Crystal record: Ba3Ni2MoO9 (P63/mmc)

The starting structure is that of Ba3Cr2MoO9 (P63/mmc), with Cr replaced by Ni.

VASP relaxed the atoms and the lattice in PBE+U, with PBE PAW potentials (O, Ni_pv, Mo_pv, Ba_sv_GW), a 520 eV cutoff, Gaussian smearing of 0.05 eV, U = 6.2 eV on Ni d, U = 4.38 eV on Mo d and 5×5×2 k-points along the computed cell's own vectors. r2SCAN was run once at that geometry, with no U, from the same starting spins. The spins are collinear and spin–orbit coupling is left out, so no moment has an orbital part. An atom's moment is the part within a sphere round it, so the atoms' moments needn't add up to the cell's. In a test, such moments on V to Ni lay typically 0.2 to 0.4 μB from measured ordered moments. In a test, a search of spin orders like the one below ended with antiparallel spins for three in four known antiferromagnets, and with parallel ones for seven in eight ferromagnets.

Computing times, on virtual CPUs of a shared Intel Xeon server
Method | k-points | Work | Runs | Total CPU time
PBE+U (VASP) | 5×5×2 | 1 cell of 30 atoms, relaxed | 10 | 17 h
r2SCAN (VASP) | 5×5×2 | 1 cell of 30 atoms, fixed geometry | 1 | 94 min
A total includes any relaxation, mostly from another method's geometry, and further runs for band edges, spin states, other properties or references, whose cells and meshes can differ.

In a metal, r2SCAN tends to overstate moments. The PBE+U formation energy is against the pure elements, each relaxed by the same method but with no U on Ni or Mo. It includes the fitted corrections of Wang et al. (2021) that the Materials Project uses: −0.687 eV for each O, −2.541 eV for each Ni and −3.202 eV for each Mo. In a test on known compounds, such values lay typically 0.05 eV per atom from measured enthalpies, and over 0.18 in one case of ten. It doesn't show whether the crystal is stable against other compounds.

The crystal is hexagonal (P63/mmc). Its 30-atom cell in JSON:
{"lattice_angstrom": [[5.7073, 0.0, 0.0], [-2.8537, 4.9427, 0.0], [0.0, 0.0, 14.3296]], "species": ["O", "O", "O", "O", "O", "O", "O", "O", "O", "O", "O", "O", "O", "O", "O", "O", "O", "O", "Ni", "Ni", "Ni", "Ni", "Mo", "Mo", "Ba", "Ba", "Ba", "Ba", "Ba", "Ba"], "fractional": [[0.4874, 0.9748, 0.75], [0.4874, 0.5126, 0.75], [0.0252, 0.5126, 0.75], [0.5126, 0.0252, 0.25], [0.5126, 0.4874, 0.25], [0.9748, 0.4874, 0.25], [0.8399, 0.6798, 0.4228], [0.8399, 0.1601, 0.4228], [0.3202, 0.1601, 0.4228], [0.1601, 0.3202, 0.5772], [0.1601, 0.8399, 0.5772], [0.6798, 0.8399, 0.5772], [0.1601, 0.3202, 0.9228], [0.1601, 0.8399, 0.9228], [0.6798, 0.8399, 0.9228], [0.8399, 0.6798, 0.0772], [0.8399, 0.1601, 0.0772], [0.3202, 0.1601, 0.0772], [0.3333, 0.6667, 0.6581], [0.6667, 0.3333, 0.1581], [0.6667, 0.3333, 0.3419], [0.3333, 0.6667, 0.8419], [0.0, 0.0, 0.5], [0.0, 0.0, 0.0], [0.0, 0.0, 0.75], [0.0, 0.0, 0.25], [0.6667, 0.3333, 0.5943], [0.3333, 0.6667, 0.4057], [0.3333, 0.6667, 0.0943], [0.6667, 0.3333, 0.9057]]}

Spin moments in μB, in the same order of atoms:
PBE+U: −0.31 −0.31 −0.31 −0.31 −0.31 −0.31 −0.02 −0.02 −0.02 −0.02 −0.02 −0.02 −0.02 −0.02 −0.02 −0.02 −0.02 −0.02 1.58 1.58 1.58 1.58 0.09 0.09 0.00 0.00 0.00 0.00 0.00 0.00
r2SCAN: −0.13 −0.13 −0.13 −0.13 −0.13 −0.13 0.01 0.01 0.01 0.01 0.01 0.01 0.01 0.01 0.01 0.01 0.01 0.01 1.16 1.16 1.16 1.16 0.07 0.07 0.00 0.00 0.00 0.00 0.00 0.00

Property | Method and value
Net spin moment of the 30-atom cell | PBE+U gives 4.00 μB, r2SCAN gives 4.00 μB
Formation energy | PBE+U gives −2.255 eV/atom
Volume | PBE+U gives 13.47 Å³ per atom

In PBE+U the state given has parallel spins, and no gap or one of under 0.1 eV. Its spins started with sizes of 1 μB on Ni and 1 μB on Mo. The crystal was first relaxed from a start with parallel spins, and two other patterns of signs were then tried at that geometry. The first state is the one given. The nearest other had antiparallel spins that cancel, and lay 39 meV per atom of Ni above it. An order that wasn't tried may lie lower. The relaxation kept the symmetry of the atoms and their starting spins. Any distortions of under 0.02 Å were then averaged out.